Relaxed structures: Mg12RhIn3

One point defect at a time was put into Mg12RhIn3: Mg vacancy (site 4 of 5); H interstitial. The perfect cell has 32 atoms. Its lattice was held, and the atoms relaxed.

Mg12RhIn3 (P4/mmm), relaxed in PBEsol:
{"group": "P4/mmm", "cell": {"a": 4.341, "c": 17.672}, "sites": [["In", "1d", 0.5, 0.5, 0.5], ["In", "2h", 0.5, 0.5, 0.2394], ["Mg", "1a", 0, 0, 0], ["Mg", "1b", 0, 0, 0.5], ["Mg", "2g", 0, 0, 0.2391], ["Mg", "4i", 0, 0.5, 0.1067], ["Mg", "4i", 0, 0.5, 0.3703], ["Rh", "1c", 0.5, 0.5, 0]]}

A neutral Mg vacancy (site 4 of 5) in Mg12RhIn3 (P4/mmm), 32-atom cell, relaxed in r2SCAN:
31
Lattice="-4.3631 4.3631 0 -4.3631 -4.3631 0 4.3631 0 17.6064" pbc="T T T"
Mg -4.363 -3.767 0.24
Mg -4.363 -0.596 0.24
Mg -4.363 2.182 1.678
Mg -6.545 0 1.918
Mg -2.182 0 1.918
Mg -4.363 -0.061 4.132
Mg 0 0.061 4.132
In -2.148 -2.182 4.157
In -2.215 2.182 4.157
Mg -4.363 2.182 6.45
Mg -4.363 -2.182 6.472
Mg -6.545 0 6.464
Mg -2.182 0 6.464
In -2.181 -2.182 8.772
Mg -4.363 0.005 8.769
Mg 0 -0.005 8.769
In -2.182 2.182 8.772
Mg 0 -2.182 11.095
Mg -2.182 0 11.075
Mg 2.182 0 11.075
Mg 0 2.182 11.065
In -2.191 -2.182 13.393
Mg -4.363 -0.055 13.407
Mg 0 0.055 13.407
In -2.172 2.182 13.393
Mg 0 -2.182 15.51
Mg -2.182 0 15.873
Mg 2.182 0 15.873
Mg 0 2.182 15.991
Rh -2.156 2.182 17.585
Rh 2.156 2.182 17.585

A neutral Mg vacancy (site 4 of 5) in Mg12RhIn3 (P4/mmm), 32-atom cell, relaxed in PBEsol:
31
Lattice="-4.3408 4.3408 0 -4.3408 -4.3408 0 4.3408 0 17.6723" pbc="T T T"
Mg -4.341 -3.734 0.254
Mg -4.341 -0.607 0.254
Mg -4.341 2.17 1.667
Mg -6.511 0 1.922
Mg -2.17 0 1.922
Mg -4.341 -0.069 4.132
Mg 0 0.069 4.132
In -2.132 -2.17 4.161
In -2.209 2.17 4.161
Mg -4.341 -2.17 6.492
Mg -6.511 0 6.479
Mg -2.17 0 6.479
Mg -4.341 2.17 6.461
In -2.167 -2.17 8.804
Mg -4.341 0.005 8.799
Mg 0 -0.005 8.799
In -2.174 2.17 8.804
Mg 0 -2.17 11.14
Mg -2.17 0 11.123
Mg 2.17 0 11.123
Mg 0 2.17 11.112
In -2.182 -2.17 13.457
Mg -4.341 -0.049 13.466
Mg 0 0.049 13.466
In -2.159 2.17 13.457
Mg 0 -2.17 15.58
Mg -2.17 0 15.944
Mg 2.17 0 15.944
Mg 0 2.17 16.049
Rh -2.144 2.17 17.648
Rh 2.144 2.17 17.648

A neutral H interstitial in Mg12RhIn3 (P4/mmm), 32-atom cell, relaxed in r2SCAN:
33
Lattice="-4.3631 4.3631 0 -4.3631 -4.3631 0 4.3631 0 17.6064" pbc="T T T"
Mg -4.42 0.057 0.057
Rh -6.513 2.15 0.074
Rh -2.213 2.213 0.074
Mg -4.308 4.308 0.059
Mg -4.363 -2.173 1.886
Mg -2.19 0 1.886
Mg -6.538 0 1.978
Mg -4.363 2.175 1.978
H -0.021 0.021 2.17
In -2.179 -2.184 4.274
Mg -4.348 -0.015 4.285
Mg -0.013 0.013 4.314
In -2.185 2.185 4.274
Mg -4.362 -2.18 6.583
Mg -6.541 -0.001 6.577
Mg -2.183 -0.001 6.583
Mg -4.362 2.178 6.577
In -2.18 -2.183 8.876
Mg -4.362 -0.001 8.865
Mg 0.002 -0.002 8.852
In -2.18 2.18 8.876
Mg 0.001 -2.183 11.149
Mg 2.183 -0.001 11.149
Mg -2.18 -0.001 11.153
Mg 0.001 2.18 11.153
Mg 0.013 -0.013 13.449
In -2.18 -2.184 13.461
Mg -4.374 0.011 13.451
In -2.181 2.181 13.461
Mg -2.177 -0.001 15.744
Mg 0.001 2.177 15.744
Mg 0.001 -2.178 15.835
Mg 2.178 -0.001 15.835

A neutral H interstitial in Mg12RhIn3 (P4/mmm), 32-atom cell, relaxed in PBEsol:
33
Lattice="-4.3408 4.3408 0 -4.3408 -4.3408 0 4.3408 0 17.6723" pbc="T T T"
Mg -4.395 0.055 0.056
Rh -6.481 2.14 0.069
Rh -2.199 2.199 0.069
Mg -4.287 4.287 0.06
Mg -4.34 -2.162 1.892
Mg -2.179 0 1.892
Mg -6.503 0 1.98
Mg -4.34 2.163 1.98
H -0.017 0.017 2.173
In -2.168 -2.173 4.283
Mg -4.327 -0.014 4.301
Mg -0.012 0.012 4.329
In -2.173 2.173 4.283
Mg -4.34 -2.168 6.608
Mg -6.507 -0.001 6.603
Mg -2.173 -0.001 6.608
Mg -4.34 2.166 6.603
In -2.17 -2.171 8.912
Mg -4.34 -0.001 8.896
Mg 0.001 -0.001 8.882
In -2.169 2.169 8.912
Mg 0.001 -2.171 11.19
Mg -2.169 -0.001 11.194
Mg 2.171 -0.001 11.19
Mg 0.001 2.169 11.194
In -2.169 -2.172 13.519
Mg -4.351 0.01 13.503
Mg 0.012 -0.012 13.503
In -2.17 2.17 13.519
Mg -2.166 -0.001 15.811
Mg 0.001 2.166 15.811
Mg 0.001 -2.167 15.898
Mg 2.167 -0.001 15.898
